Relaxed structures: Fe2Co3Pt4

Films of Fe2Co3Pt4 with (001) faces were cut to different thicknesses. Each has the bulk's composition, and bare surfaces. Indices refer to the conventional cell of the ordered crystal (C2/m). The in-plane lattice was held at the bulk's, and all atoms relaxed.

The (001) surface of Fe2Co3Pt4 (C2/m), 7.5 Å film, spin-polarized, relaxed in PBEsol:
9
Lattice="4.5366 0 0 -1.5488 3.4138 0 0 0 19.7683" pbc="T T F"
Co -0.629 1.773 6.758
Pt 1.547 2.76 7.317
Fe 0.839 0.381 8.14
Pt 3.065 1.391 9.062
Co 0.829 2.435 9.884
Pt 0.142 0.065 10.706
Fe 2.368 1.074 11.628
Pt 0.112 2.109 12.451
Co 2.288 3.096 13.01

The (001) surface of Fe2Co3Pt4 (C2/m), 7.5 Å film, spin-polarized, relaxed in r2SCAN:
9
Lattice="4.6223 -0.0155 0 -1.5897 3.5039 0 0 0 19.7683" pbc="T T F"
Co -0.726 1.783 6.741
Pt 1.517 2.801 7.315
Fe 0.832 0.377 8.146
Pt 3.104 1.408 9.067
Co 0.837 2.492 9.884
Pt 0.159 0.072 10.701
Fe 2.431 1.103 11.622
Pt 0.157 2.184 12.453
Co 2.4 3.201 13.027

The (001) surface of Fe2Co3Pt4 (C2/m), 15.0 Å film, spin-polarized, relaxed in PBEsol:
18
Lattice="4.5366 0 0 -1.5488 3.4138 0 0 0 27.2656" pbc="T T F"
Co -0.622 1.776 6.767
Pt 1.559 2.765 7.306
Fe 0.847 0.384 8.151
Pt 3.067 1.392 9.059
Co 0.834 2.437 9.88
Pt 0.116 0.053 10.721
Fe 2.391 1.085 11.613
Pt 0.168 2.134 12.389
Co 2.376 3.136 13.274
Co 1.661 0.754 13.992
Pt -0.667 1.756 14.877
Fe 1.646 2.805 15.653
Pt 0.933 0.424 16.545
Co 3.203 1.453 17.385
Pt 0.97 2.498 18.206
Fe 0.202 0.092 19.115
Pt 2.478 1.124 19.96
Co 0.123 2.114 20.499

The (001) surface of Fe2Co3Pt4 (C2/m), 15.0 Å film, spin-polarized, relaxed in r2SCAN:
18
Lattice="4.6223 -0.0155 0 -1.5897 3.5039 0 0 0 27.2656" pbc="T T F"
Co -0.619 1.832 6.76
Pt 1.621 2.848 7.327
Fe 0.93 0.422 8.176
Pt 3.198 1.451 9.078
Co 0.922 2.531 9.881
Pt 0.207 0.094 10.734
Fe 2.529 1.147 11.645
Pt 0.257 2.229 12.409
Co 2.501 3.247 13.233
Co 1.599 0.725 14.032
Pt -0.78 1.759 14.856
Fe 1.571 2.825 15.621
Pt 0.86 0.39 16.531
Co 3.178 1.442 17.385
Pt 0.902 2.522 18.188
Fe 0.138 0.062 19.089
Pt 2.479 1.125 19.939
Co 0.096 2.156 20.505

The (001) surface of Fe2Co3Pt4 (C2/m), 22.5 Å film, spin-polarized, relaxed in PBEsol:
27
Lattice="4.5366 0 0 -1.5488 3.4138 0 0 0 34.763" pbc="T T F"
Co -0.622 1.776 6.775
Pt 1.558 2.765 7.313
Fe 0.845 0.383 8.159
Pt 3.064 1.39 9.065
Co 0.832 2.436 9.885
Pt 0.112 0.051 10.727
Fe 2.388 1.083 11.616
Pt 0.167 2.134 12.392
Co 2.373 3.135 13.278
Co 1.663 0.755 13.998
Pt -0.668 1.755 14.875
Fe 1.646 2.805 15.668
Pt 0.935 0.424 16.544
Co 3.208 1.455 17.381
Pt 0.943 2.486 18.219
Fe 0.233 0.106 19.095
Pt 2.547 1.155 19.888
Co 0.215 2.156 20.765
Co 2.493 3.189 21.485
Pt 1.712 0.777 22.371
Fe -0.509 1.827 23.147
Pt 1.767 2.86 24.036
Co 1.046 0.475 24.878
Pt 3.351 1.52 25.698
Fe 1.034 2.527 26.604
Pt 0.32 0.145 27.45
Co 2.501 1.135 27.988

The (001) surface of Fe2Co3Pt4 (C2/m), 22.5 Å film, spin-polarized, relaxed in r2SCAN:
27
Lattice="4.6223 -0.0155 0 -1.5897 3.5039 0 0 0 34.763" pbc="T T F"
Co -0.534 1.87 6.776
Pt 1.709 2.888 7.344
Fe 1.018 0.462 8.193
Pt 3.287 1.491 9.095
Co 1.012 2.572 9.898
Pt 0.298 0.135 10.751
Fe 2.618 1.188 11.666
Pt 0.347 2.27 12.428
Co 2.587 3.286 13.249
Co 1.687 0.765 14.053
Pt -0.692 1.799 14.87
Fe 1.661 2.866 15.651
Pt 0.949 0.43 16.547
Co 3.263 1.481 17.381
Pt 0.956 2.546 18.216
Fe 0.243 0.11 19.112
Pt 2.596 1.178 19.893
Co 0.217 2.211 20.71
Co 2.35 3.179 21.514
Pt 1.558 0.707 22.335
Fe -0.714 1.789 23.097
Pt 1.606 2.841 24.012
Co 0.892 0.405 24.865
Pt 3.24 1.47 25.668
Fe 0.886 2.515 26.569
Pt 0.195 0.089 27.419
Co 2.438 1.106 27.987
